Relaxed structures: SiTe

Biaxial strain was applied to SiTe in the (010) plane. Positive strain is tensile. The atoms and the rest of the lattice relaxed, so that the only stress is the imposed one.

SiTe (Cmc21), -1% biaxial strain in the (010) plane, relaxed in r2SCAN+D3(BJ) (VASP):
{"group": "Cmc2_1", "cell": {"a": 3.794, "b": 14.864, "c": 4.018}, "sites": [["Si", "4a", 0, 0.0413, 0.4977], ["Te", "4a", 0, 0.3501, 0.8935]]}

SiTe (Cmc21), -1% biaxial strain in the (010) plane, relaxed in rev-vdW-DF2 (Quantum ESPRESSO):
{"group": "Cmc2_1", "cell": {"a": 3.844, "b": 14.462, "c": 4.04}, "sites": [["Si", "4a", 0, 0.0427, 0.9887], ["Te", "4a", 0, 0.3459, 0.6201]]}

SiTe (Cmc21), -1% biaxial strain in the (010) plane, relaxed in rVV10 (VASP):
{"group": "Cmc2_1", "cell": {"a": 3.885, "b": 14.725, "c": 4.069}, "sites": [["Si", "4a", 0, 0.0423, 0.0015], ["Te", "4a", 0, 0.3462, 0.6073]]}

SiTe (Cmc21), -1% biaxial strain in the (010) plane, relaxed in r2SCAN+D4 (VASP):
{"group": "Cmc2_1", "cell": {"a": 3.796, "b": 14.986, "c": 4.025}, "sites": [["Si", "4a", 0, 0.041, 0.0035], ["Te", "4a", 0, 0.3511, 0.6053]]}

SiTe (Cmc21), -1% biaxial strain in the (010) plane, relaxed in HSE06+D3(BJ) (VASP):
{"group": "Cmc2_1", "cell": {"a": 3.762, "b": 14.121, "c": 3.943}, "sites": [["Si", "4a", 0, 0.0437, 0.9871], ["Te", "4a", 0, 0.345, 0.6217]]}

SiTe (Cmc21), -2% biaxial strain in the (010) plane, relaxed in r2SCAN+D3(BJ) (VASP):
{"group": "Cmc2_1", "cell": {"a": 3.755, "b": 14.989, "c": 3.977}, "sites": [["Si", "4a", 0, 0.0415, 0.001], ["Te", "4a", 0, 0.3503, 0.6078]]}

SiTe (Cmc21), -2% biaxial strain in the (010) plane, relaxed in rev-vdW-DF2 (Quantum ESPRESSO):
{"group": "Cmc2_1", "cell": {"a": 3.805, "b": 14.618, "c": 3.999}, "sites": [["Si", "4a", 0, 0.0428, 0.9872], ["Te", "4a", 0, 0.3464, 0.6216]]}

SiTe (Cmc21), -2% biaxial strain in the (010) plane, relaxed in rVV10 (VASP):
{"group": "Cmc2_1", "cell": {"a": 3.846, "b": 14.876, "c": 4.028}, "sites": [["Si", "4a", 0, 0.0424, 0.4996], ["Te", "4a", 0, 0.3466, 0.8916]]}

SiTe (Cmc21), -2% biaxial strain in the (010) plane, relaxed in HSE06+D3(BJ) (VASP):
{"group": "Cmc2_1", "cell": {"a": 3.724, "b": 14.254, "c": 3.904}, "sites": [["Si", "4a", 0, 0.0439, 0.9858], ["Te", "4a", 0, 0.3452, 0.623]]}

SiTe (Cmc21), -3% biaxial strain in the (010) plane, relaxed in r2SCAN+D3(BJ) (VASP):
{"group": "Cmc2_1", "cell": {"a": 3.717, "b": 15.11, "c": 3.937}, "sites": [["Si", "4a", 0, 0.0417, 0.9994], ["Te", "4a", 0, 0.3505, 0.6094]]}

SiTe (Cmc21), -3% biaxial strain in the (010) plane, relaxed in rev-vdW-DF2 (Quantum ESPRESSO):
{"group": "Cmc2_1", "cell": {"a": 3.766, "b": 14.761, "c": 3.958}, "sites": [["Si", "4a", 0, 0.043, 0.5144], ["Te", "4a", 0, 0.3468, 0.8768]]}

SiTe (Cmc21), -3% biaxial strain in the (010) plane, relaxed in rVV10 (VASP):
{"group": "Cmc2_1", "cell": {"a": 3.806, "b": 15.024, "c": 3.987}, "sites": [["Si", "4a", 0, 0.0425, 0.9993], ["Te", "4a", 0, 0.347, 0.6095]]}

SiTe (Cmc21), -3% biaxial strain in the (010) plane, relaxed in HSE06+D3(BJ) (VASP):
{"group": "Cmc2_1", "cell": {"a": 3.686, "b": 14.379, "c": 3.864}, "sites": [["Si", "4a", 0, 0.0441, 0.9841], ["Te", "4a", 0, 0.3454, 0.6247]]}

SiTe (Cmc21), -3% biaxial strain in the (010) plane, other dimensions held, relaxed in r2SCAN+D3(BJ) (VASP):
{"group": "Cmc2_1", "cell": {"a": 3.717, "b": 14.728, "c": 3.937}, "sites": [["Si", "4a", 0, 0.0424, 0.9957], ["Te", "4a", 0, 0.3476, 0.6131]]}

SiTe (Cmc21), -3% biaxial strain in the (010) plane, other dimensions held, relaxed in rev-vdW-DF2 (Quantum ESPRESSO):
{"group": "Cmc2_1", "cell": {"a": 3.766, "b": 14.304, "c": 3.958}, "sites": [["Si", "4a", 0, 0.0439, 0.5204], ["Te", "4a", 0, 0.3436, 0.8708]]}

SiTe (Cmc21), -3% biaxial strain in the (010) plane, other dimensions held, relaxed in rVV10 (VASP):
{"group": "Cmc2_1", "cell": {"a": 3.806, "b": 14.567, "c": 3.987}, "sites": [["Si", "4a", 0, 0.0433, 0.9933], ["Te", "4a", 0, 0.344, 0.6155]]}

SiTe (Cmc21), -3% biaxial strain in the (010) plane, other dimensions held, relaxed in HSE06+D3(BJ) (VASP):
{"group": "Cmc2_1", "cell": {"a": 3.686, "b": 13.974, "c": 3.864}, "sites": [["Si", "4a", 0, 0.0449, 0.9771], ["Te", "4a", 0, 0.343, 0.6317]]}
